Relaxed structures: CsAu3Se2

In CsAu3Se2, every Se atom was replaced by S or Te. Each began in the structure of CsAu3Se2, and the atoms and the lattice relaxed within its symmetry.

CsAu3Se2 (P-3m1), relaxed in r2SCAN (VASP):
{"group": "P-3m1", "cell": {"a": 6.387, "c": 5.353}, "sites": [["Au", "3e", 0, 0.5, 0], ["Cs", "1b", 0, 0, 0.5], ["Se", "2d", "1/3", "2/3", 0.6989]]}

CsAu3Se2 (P-3m1), relaxed in WC (GPAW):
{"group": "P-3m1", "cell": {"a": 6.216, "c": 5.307}, "sites": [["Au", "3e", 0, 0.5, 0], ["Cs", "1b", 0, 0, 0.5], ["Se", "2d", "1/3", "2/3", 0.6821]]}

CsAu3S2 (P-3m1), relaxed in r2SCAN (VASP):
{"group": "P-3m1", "cell": {"a": 6.32, "c": 5.206}, "sites": [["Au", "3e", 0, 0.5, 0], ["Cs", "1b", 0, 0, 0.5], ["S", "2d", "1/3", "2/3", 0.7231]]}

CsAu3S2 (P-3m1), relaxed in WC (GPAW):
{"group": "P-3m1", "cell": {"a": 6.159, "c": 5.241}, "sites": [["Au", "3e", 0, 0.5, 0], ["Cs", "1b", 0, 0, 0.5], ["S", "2d", "1/3", "2/3", 0.7095]]}

CsAu3Te2 (P-3m1), relaxed in PBEsol (VASP):
{"group": "P-3m1", "cell": {"a": 6.534, "c": 5.321}, "sites": [["Au", "3e", 0, 0.5, 0], ["Cs", "1b", 0, 0, 0.5], ["Te", "2d", "1/3", "2/3", 0.6639]]}

CsAu3Te2 (P-3m1), relaxed in WC (GPAW):
{"group": "P-3m1", "cell": {"a": 6.601, "c": 5.192}, "sites": [["Au", "3e", 0, 0.5, 0], ["Cs", "1b", 0, 0, 0.5], ["Te", "2d", "1/3", "2/3", 0.6572]]}

CsAu3Te2 (P-3m1), held on the lattice of CsAu3Se2, relaxed in r2SCAN (VASP):
{"group": "P-3m1", "cell": {"a": 6.388, "c": 5.35}, "sites": [["Au", "3e", 0, 0.5, 0], ["Cs", "1b", 0, 0, 0.5], ["Te", "2d", "1/3", "2/3", 0.6564]]}

CsAu3Te2 (P-3m1), held on the lattice of CsAu3Se2, relaxed in PBEsol (VASP):
{"group": "P-3m1", "cell": {"a": 6.159, "c": 5.417}, "sites": [["Au", "3e", 0, 0.5, 0], ["Cs", "1b", 0, 0, 0.5], ["Te", "2d", "1/3", "2/3", 0.6487]]}

CsAu3Te2 (P-3m1), held on the lattice of CsAu3Se2, relaxed in WC (GPAW):
{"group": "P-3m1", "cell": {"a": 6.218, "c": 5.298}, "sites": [["Au", "3e", 0, 0.5, 0], ["Cs", "1b", 0, 0, 0.5], ["Te", "2d", "1/3", "2/3", 0.6419]]}
